Computed properties of NbMo3Co4Si4 (Pm)

NbMo3Co4Si4 was derived from NbCoSi (Pnma) by replacing 75% of the Nb by Mo in an ordered pattern.

Method
We optimised the atoms and lattice with plane-wave r2SCAN, keeping the symmetry. For comparison we relaxed it with the hybrid HSE06, PBEsol and the machine-learned potential PET-OMat-S.

Computing times, on virtual CPUs of a shared AMD EPYC server
Method | k-points | One run
r2SCAN | 6×10×5 | 3.5 min on 1 CPU
PBEsol | 6×10×5 | 2.5 min on 1 CPU
HSE06 | 6×10×5 | 2.7 min on 8 CPUs
PET-OMat-S | n/a | under 1 s on 1 CPU
One run is the wall time to compute the 12-atom cell from scratch, at fixed geometry with those k-points, plus any analysis of its bands, orbitals and charges, which differs between methods.

The properties listed below are for a state with no moment on Co. HSE06 tends to make a metal's bands too wide and its moments too large, so a GGA is often nearer to measurement. The density of states is a broadened average over interpolated bands, and can be 20% or more from the value at the Fermi level itself.

Properties
Property | r2SCAN | HSE06 | PBEsol | PET-OMat-S
Formation energy (eV/atom) | −0.491 | −0.383 | −0.622 | −0.558
Volume per atom (Å³) | 12.56 | 12.38 | 12.45 | 12.82
Bulk modulus (GPa) | n/a | n/a | n/a | 227
Density of states within 0.4 eV of E_F (states/eV per atom) | 0.65 | 0.36 | 0.71 | n/a

It has no band gap in r2SCAN, and the states at the Fermi level are mainly Co d and Mo d. It has none in HSE06 either.

Stability
At 0 K, PET-OMat-S finds no imaginary vibration in a supercell of 24 atoms. Its r2SCAN energy of mixing from NbCoSi and MoCoSi in the Pnma structure is −5 meV/atom.

Structure
The crystal is monoclinic, Pm (No. 6), with a = 6.081 Å, b = 3.583 Å, c = 6.920 Å, β = 90.4°. Its sites are Si 1b (0.783, 1/2, 0.621), 1a (0.223, 0, 0.372), 1a (0.724, 0, 0.123), 1b (0.268, 1/2, 0.882); Co 1b (0.641, 1/2, 0.939), 1a (0.356, 0, 0.059), 1a (0.857, 0, 0.439), 1b (0.148, 1/2, 0.560); Mo 1b (0.527, 1/2, 0.328), 1a (0.973, 0, 0.829), 1b (0.023, 1/2, 0.173); Nb 1a (0.476, 0, 0.675).